Relaxed structures: Ca2Nb2O7

In Ca2Nb2O7, one Ca atom in 8 was replaced by Na or Bi. All runs used one cell of 44 atoms, in which the atoms and the lattice relaxed.

Ca2Nb2O7 (Fd-3m), relaxed in r2SCAN:
{"group": "Fd-3m", "origin": 2, "cell": {"a": 10.435}, "sites": [["Ca", "16d", 0, 0, 0.5], ["Nb", "16c", 0, 0, 0], ["O", "8b", 0.125, 0.125, 0.625], ["O", "48f", 0.0675, 0.375, 0.375]]}

Ca2Nb2O7 (Fd-3m), relaxed in r2SCAN+D3(BJ):
{"group": "Fd-3m", "origin": 2, "cell": {"a": 10.403}, "sites": [["Ca", "16d", 0, 0, 0.5], ["Nb", "16c", 0, 0, 0], ["O", "8b", 0.125, 0.125, 0.625], ["O", "48f", 0.0681, 0.375, 0.375]]}

Ca2Nb2O7 (Fd-3m), relaxed in HSEsol:
{"group": "Fd-3m", "origin": 2, "cell": {"a": 10.34}, "sites": [["Ca", "16c", 0, 0, 0], ["Nb", "16d", 0, 0, 0.5], ["O", "8a", 0.125, 0.125, 0.125], ["O", "48f", 0.0673, 0.375, 0.875]]}

Na substituting for Ca in Ca2Nb2O7 (Fd-3m), 1 in 8, spin-polarized, relaxed in r2SCAN (doubtful):
{"group": "P2/m", "cell": {"a": 7.37, "b": 7.392, "c": 10.432, "beta": 90.03}, "sites": [["Ca", "1a", 0, 0, 0], ["Ca", "1f", 0, 0.5, 0.5], ["Ca", "1h", 0.5, 0.5, 0.5], ["Ca", "4o", 0.252, 0.254, 0.7488], ["Na", "1d", 0.5, 0, 0], ["Nb", "1b", 0, 0.5, 0], ["Nb", "1c", 0, 0, 0.5], ["Nb", "1e", 0.5, 0.5, 0], ["Nb", "1g", 0.5, 0, 0.5], ["Nb", "4o", 0.2503, 0.25, 0.2495], ["O", "2m", 0.2354, 0, 0.8738], ["O", "2m", 0.2439, 0, 0.1863], ["O", "2m", 0.2506, 0, 0.5691], ["O", "2n", 0.2477, 0.5, 0.3196], ["O", "2n", 0.2497, 0.5, 0.9315], ["O", "2n", 0.2506, 0.5, 0.6258], ["O", "4o", 0.0565, 0.1935, 0.3758], ["O", "4o", 0.0566, 0.3074, 0.1248], ["O", "4o", 0.4427, 0.3113, 0.1276], ["O", "4o", 0.4437, 0.1929, 0.3751]]}

Na substituting for Ca in Ca2Nb2O7 (Fd-3m), 1 in 8, spin-polarized, relaxed in PBEsol:
{"group": "P2/m", "cell": {"a": 7.351, "b": 7.368, "c": 10.399, "beta": 90.06}, "sites": [["Ca", "1a", 0, 0, 0], ["Ca", "1f", 0, 0.5, 0.5], ["Ca", "1h", 0.5, 0.5, 0.5], ["Ca", "4o", 0.2531, 0.2514, 0.7499], ["Na", "1d", 0.5, 0, 0], ["Nb", "1b", 0, 0.5, 0], ["Nb", "1c", 0, 0, 0.5], ["Nb", "1e", 0.5, 0.5, 0], ["Nb", "1g", 0.5, 0, 0.5], ["Nb", "4o", 0.25, 0.2503, 0.2497], ["O", "2m", 0.2346, 0, 0.872], ["O", "2m", 0.244, 0, 0.1873], ["O", "2m", 0.2506, 0, 0.569], ["O", "2n", 0.2477, 0.5, 0.3213], ["O", "2n", 0.2497, 0.5, 0.9312], ["O", "2n", 0.2509, 0.5, 0.6262], ["O", "4o", 0.0558, 0.1941, 0.3759], ["O", "4o", 0.0569, 0.3075, 0.1248], ["O", "4o", 0.4424, 0.3115, 0.1277], ["O", "4o", 0.4443, 0.1935, 0.3752]]}

Na substituting for Ca in Ca2Nb2O7 (Fd-3m), 1 in 8, spin-polarized, relaxed in r2SCAN+D3(BJ):
{"group": "P2/m", "cell": {"a": 7.347, "b": 7.37, "c": 10.4, "beta": 90.04}, "sites": [["Ca", "1a", 0, 0, 0], ["Ca", "1f", 0, 0.5, 0.5], ["Ca", "1h", 0.5, 0.5, 0.5], ["Ca", "4o", 0.2523, 0.2538, 0.7489], ["Na", "1d", 0.5, 0, 0], ["Nb", "1b", 0, 0.5, 0], ["Nb", "1c", 0, 0, 0.5], ["Nb", "1e", 0.5, 0.5, 0], ["Nb", "1g", 0.5, 0, 0.5], ["Nb", "4o", 0.2503, 0.25, 0.2494], ["O", "2m", 0.2359, 0, 0.8742], ["O", "2m", 0.2439, 0, 0.1857], ["O", "2m", 0.2506, 0, 0.5697], ["O", "2n", 0.2477, 0.5, 0.32], ["O", "2n", 0.2497, 0.5, 0.931], ["O", "2n", 0.2506, 0.5, 0.6257], ["O", "4o", 0.056, 0.194, 0.3758], ["O", "4o", 0.056, 0.3068, 0.1248], ["O", "4o", 0.4434, 0.3107, 0.1275], ["O", "4o", 0.4442, 0.1934, 0.3751]]}

Na substituting for Ca in Ca2Nb2O7 (Fd-3m), 1 in 8, spin-polarized, relaxed in HSEsol:
{"group": "P2/m", "cell": {"a": 7.3, "b": 7.328, "c": 10.341, "beta": 90.01}, "sites": [["Ca", "1a", 0, 0, 0], ["Ca", "1f", 0, 0.5, 0.5], ["Ca", "1h", 0.5, 0.5, 0.5], ["Ca", "4o", 0.2507, 0.2555, 0.7483], ["Na", "1d", 0.5, 0, 0], ["Nb", "1b", 0, 0.5, 0], ["Nb", "1c", 0, 0, 0.5], ["Nb", "1e", 0.5, 0.5, 0], ["Nb", "1g", 0.5, 0, 0.5], ["Nb", "4o", 0.2504, 0.25, 0.2495], ["O", "2m", 0.2345, 0, 0.8746], ["O", "2m", 0.2437, 0, 0.1865], ["O", "2m", 0.2505, 0, 0.5688], ["O", "2n", 0.2476, 0.5, 0.3189], ["O", "2n", 0.2497, 0.5, 0.9317], ["O", "2n", 0.2504, 0.5, 0.6254], ["O", "4o", 0.0567, 0.3075, 0.1248], ["O", "4o", 0.0567, 0.1932, 0.3757], ["O", "4o", 0.4427, 0.3115, 0.1276], ["O", "4o", 0.4435, 0.1925, 0.375]]}

Na substituting for Ca in Ca2Nb2O7 (Fd-3m), 1 in 8, spin-polarized, relaxed in HSE06:
{"group": "P2/m", "cell": {"a": 7.352, "b": 7.378, "c": 10.414, "beta": 90.01}, "sites": [["Ca", "1d", 0.5, 0, 0], ["Ca", "1f", 0, 0.5, 0.5], ["Ca", "1h", 0.5, 0.5, 0.5], ["Ca", "4o", 0.2495, 0.2557, 0.748], ["Na", "1a", 0, 0, 0], ["Nb", "1b", 0, 0.5, 0], ["Nb", "1c", 0, 0, 0.5], ["Nb", "1e", 0.5, 0.5, 0], ["Nb", "1g", 0.5, 0, 0.5], ["Nb", "4o", 0.2494, 0.2499, 0.2494], ["O", "2m", 0.2494, 0, 0.5679], ["O", "2m", 0.2559, 0, 0.1869], ["O", "2m", 0.265, 0, 0.8743], ["O", "2n", 0.2497, 0.5, 0.6254], ["O", "2n", 0.2502, 0.5, 0.9325], ["O", "2n", 0.2523, 0.5, 0.3179], ["O", "4o", 0.0573, 0.1916, 0.375], ["O", "4o", 0.0581, 0.3121, 0.1274], ["O", "4o", 0.4425, 0.1923, 0.3757], ["O", "4o", 0.4425, 0.3083, 0.1247]]}

Bi substituting for Ca in Ca2Nb2O7 (Fd-3m), 1 in 8, relaxed in r2SCAN:
{"group": "P2/m", "cell": {"a": 7.388, "b": 7.389, "c": 10.469, "beta": 90.27}, "sites": [["Bi", "1d", 0.5, 0, 0], ["Ca", "1a", 0, 0, 0], ["Ca", "1f", 0, 0.5, 0.5], ["Ca", "1h", 0.5, 0.5, 0.5], ["Ca", "4o", 0.2515, 0.2537, 0.7474], ["Nb", "1b", 0, 0.5, 0], ["Nb", "1c", 0, 0, 0.5], ["Nb", "1e", 0.5, 0.5, 0], ["Nb", "1g", 0.5, 0, 0.5], ["Nb", "4o", 0.2474, 0.2495, 0.2517], ["O", "2m", 0.2492, 0, 0.8734], ["O", "2m", 0.2505, 0, 0.5675], ["O", "2m", 0.2588, 0, 0.1743], ["O", "2n", 0.2493, 0.5, 0.9317], ["O", "2n", 0.2495, 0.5, 0.6232], ["O", "2n", 0.2559, 0.5, 0.3137], ["O", "4o", 0.0566, 0.1912, 0.3728], ["O", "4o", 0.0567, 0.3065, 0.1246], ["O", "4o", 0.4432, 0.1927, 0.375], ["O", "4o", 0.4449, 0.304, 0.1234]]}

Bi substituting for Ca in Ca2Nb2O7 (Fd-3m), 1 in 8, relaxed in PBEsol:
{"group": "P2/m", "cell": {"a": 7.364, "b": 7.36, "c": 10.437, "beta": 90.28}, "sites": [["Bi", "1d", 0.5, 0, 0], ["Ca", "1a", 0, 0, 0], ["Ca", "1f", 0, 0.5, 0.5], ["Ca", "1h", 0.5, 0.5, 0.5], ["Ca", "4o", 0.2517, 0.2538, 0.7474], ["Nb", "1b", 0, 0.5, 0], ["Nb", "1c", 0, 0, 0.5], ["Nb", "1e", 0.5, 0.5, 0], ["Nb", "1g", 0.5, 0, 0.5], ["Nb", "4o", 0.2475, 0.2492, 0.2515], ["O", "2m", 0.2482, 0, 0.8728], ["O", "2m", 0.2506, 0, 0.5677], ["O", "2m", 0.2595, 0, 0.1733], ["O", "2n", 0.2494, 0.5, 0.9313], ["O", "2n", 0.2495, 0.5, 0.6231], ["O", "2n", 0.2563, 0.5, 0.3133], ["O", "4o", 0.0562, 0.1913, 0.3728], ["O", "4o", 0.0565, 0.3061, 0.1246], ["O", "4o", 0.4435, 0.1932, 0.375], ["O", "4o", 0.4451, 0.3034, 0.1233]]}

Bi substituting for Ca in Ca2Nb2O7 (Fd-3m), 1 in 8, relaxed in r2SCAN+D3(BJ):
{"group": "P2/m", "cell": {"a": 7.366, "b": 7.367, "c": 10.437, "beta": 90.27}, "sites": [["Bi", "1d", 0.5, 0, 0], ["Ca", "1a", 0, 0, 0], ["Ca", "1f", 0, 0.5, 0.5], ["Ca", "1h", 0.5, 0.5, 0.5], ["Ca", "4o", 0.2514, 0.2536, 0.7474], ["Nb", "1b", 0, 0.5, 0], ["Nb", "1c", 0, 0, 0.5], ["Nb", "1e", 0.5, 0.5, 0], ["Nb", "1g", 0.5, 0, 0.5], ["Nb", "4o", 0.2474, 0.2495, 0.2517], ["O", "2m", 0.2489, 0, 0.8732], ["O", "2m", 0.2506, 0, 0.568], ["O", "2m", 0.2587, 0, 0.1738], ["O", "2n", 0.2494, 0.5, 0.9311], ["O", "2n", 0.2495, 0.5, 0.6232], ["O", "2n", 0.2559, 0.5, 0.3143], ["O", "4o", 0.0559, 0.1919, 0.3728], ["O", "4o", 0.0562, 0.3059, 0.1246], ["O", "4o", 0.4437, 0.1933, 0.3749], ["O", "4o", 0.4453, 0.3035, 0.1234]]}

Bi substituting for Ca in Ca2Nb2O7 (Fd-3m), 1 in 8, relaxed in HSE06:
{"group": "P2/m", "cell": {"a": 7.373, "b": 7.37, "c": 10.449, "beta": 90.28}, "sites": [["Bi", "1d", 0.5, 0, 0], ["Ca", "1a", 0, 0, 0], ["Ca", "1f", 0, 0.5, 0.5], ["Ca", "1h", 0.5, 0.5, 0.5], ["Ca", "4o", 0.252, 0.2536, 0.7476], ["Nb", "1b", 0, 0.5, 0], ["Nb", "1c", 0, 0, 0.5], ["Nb", "1e", 0.5, 0.5, 0], ["Nb", "1g", 0.5, 0, 0.5], ["Nb", "4o", 0.2473, 0.2495, 0.2516], ["O", "2m", 0.2495, 0, 0.8737], ["O", "2m", 0.2506, 0, 0.5664], ["O", "2m", 0.2605, 0, 0.1747], ["O", "2n", 0.2491, 0.5, 0.9328], ["O", "2n", 0.2493, 0.5, 0.6232], ["O", "2n", 0.2569, 0.5, 0.3124], ["O", "4o", 0.0579, 0.3075, 0.1245], ["O", "4o", 0.0581, 0.1899, 0.3723], ["O", "4o", 0.4422, 0.1916, 0.375], ["O", "4o", 0.4443, 0.3048, 0.123]]}
